Crystal record: Zr3Ta3AlIr (R32)

This crystal was built from Nb3Ir (Pm-3n) by replacing Nb by Zr, then replacing 50% of the Zr by Ta in an ordered pattern, then making a 2 + 2 superlattice of Ir and Al (0001) planes ({111} on the underlying cubic axes).

r2SCAN: meta-GGA DFT (VASP), gave the structure
HSE06: hybrid DFT (VASP), at the r2SCAN geometry
PBEsol: plane-wave DFT (VASP), relaxed for itself
MACE-MPA-0: machine-learned potential, relaxed for itself

Computing times, on virtual CPUs of a shared Intel Xeon server
Method | k-points | One run
r2SCAN (VASP) | 5×5×5 | not given
r2SCAN (GPAW) | 5×5×5 | 43 min on 8 CPUs
PBEsol (VASP) | 5×5×5 | not given
HSE06 (VASP) | 6×6×6 | not given
MACE-MPA-0 | n/a | under 1 s on 1 CPU
One run is the wall time to compute the 16-atom cell from scratch, at fixed geometry with those k-points, plus any analysis of its bands, orbitals and charges, which differs between methods. HSE06 (VASP) takes its exact exchange from every second k-point along each axis.

HSE06 tends to make a metal's bands too wide and its moments too large, so a GGA is often nearer to measurement. The density of states is a broadened average over interpolated bands, and can be 20% or more from the value at the Fermi level itself.

Property | r2SCAN | HSE06 | PBEsol | MACE-MPA-0
Formation energy (eV/atom) | −0.311 | n/a | −0.286 | −0.257
Volume per atom (Å³) | 18.72 | n/a | 18.28 | 18.68
Bulk modulus (GPa) | n/a | n/a | n/a | 152
Density of states within 0.4 eV of E_F (states/eV per atom) | 0.77 | 0.60 | 0.81 | n/a

It has no band gap in r2SCAN, and the states at the Fermi level are mainly Ta d and Zr d. It has none in HSE06 either.

At 0 K, MACE-MPA-0 finds no imaginary vibration at the zone centre.

data_Zr3Ta3AlIr
_symmetry_space_group_name_H-M 'R32'
_symmetry_Int_Tables_number 155
_cell_length_a 7.506
_cell_length_b 7.506
_cell_length_c 18.417
_cell_angle_alpha 90
_cell_angle_beta 90
_cell_angle_gamma 120
loop_
_atom_site_label
_atom_site_fract_x
_atom_site_fract_y
_atom_site_fract_z
Ta1 0 0.2449 0
Ta2 0 0.2379 0.5
Zr1 0.249 0.2556 0.2522
Al1 0 0 0.1225
Ir1 0 0 0.374